Crystal record: Mg2CdZnSe4 (I-42m)

The starting structure is a calculated one from the Alexandria database (agm004872450).

Method
HSE06: hybrid DFT (our DFT code), gave the structure
r2SCAN: meta-GGA DFT (our DFT code), relaxed for itself
MACE-MPA-0: machine-learned potential, relaxed for itself
TM: meta-GGA DFT (VASP), at the HSE06 geometry

Computing times, on virtual CPUs of a shared AMD EPYC server
Method | k-points | One run
HSE06 (our DFT code) | 6×6×6 | 1.7 min on 8 CPUs
HSE06 (VASP) | 3×3×3 | not given
r2SCAN (our DFT code) | 6×6×6 | 97 s on 1 CPU
r2SCAN (our DFT code, second run) | 6×6×6 | 51 s on 1 CPU
TM (VASP) | 6×6×6 | not given
HISS (our DFT code) | 3×3×3 | 88 s on 1 CPU
MACE-MPA-0 | n/a | under 1 s on 1 CPU
One run is the wall time to compute the 8-atom cell from scratch, at fixed geometry with those k-points, plus any analysis of its bands, orbitals and charges, which differs between methods. Semilocal runs correct the energies, forces and stresses of HSE06 (VASP) for a coarse k-mesh, and a single run's time leaves them out.

TM is Tao and Mo's meta-GGA, which comes from an expansion of the density matrix. TM typically makes a semiconductor's gap 1.0 eV too narrow.

Structure
{"space_group": "I-42m (No. 121)", "abc_angstrom": [5.953, 5.953, 11.801], "angles": [90, 90, 90], "sites": [["Mg", "4d", 0, 0.5, 0.25], ["Zn", "2b", 0, 0, 0.5], ["Se", "8i", 0.2631, 0.2631, 0.1248], ["Cd", "2a", 0, 0, 0]]}

Mg has 4 Se at 2.57 Å; Zn has 4 Se at 2.48 Å; Cd has 4 Se at 2.66 Å.

Properties
Property | Method and value
Band gap (eV) | HSE06 gives 2.64, r2SCAN gives 2.24, TM gives 1.88
Formation energy (eV/atom) | HSE06 gives −1.111, r2SCAN gives −1.129, MACE-MPA-0 gives −0.960
Volume per atom (Å³) | HSE06 gives 26.14, r2SCAN gives 25.94, MACE-MPA-0 gives 26.96
Bulk modulus (GPa) | MACE-MPA-0 gives 46
Harmonic-mean electron mass (m_e) | r2SCAN gives 0.169, TM gives 0.158
Harmonic-mean hole mass (m_e) | r2SCAN gives 0.41, TM gives 0.39
Shear modulus (GPa) | MACE-MPA-0 gives 18
Debye temperature from elasticity (K) | MACE-MPA-0 gives 231
Highest TO phonon at Γ (cm⁻¹) | MACE-MPA-0 gives 261

In HSE06 the gap is direct; the valence edge is mainly Se p; the conduction edge is mainly Se s and Cd s.

Stability
At 0 K, PBEsol in our DFT code finds no imaginary vibration at the zone centre.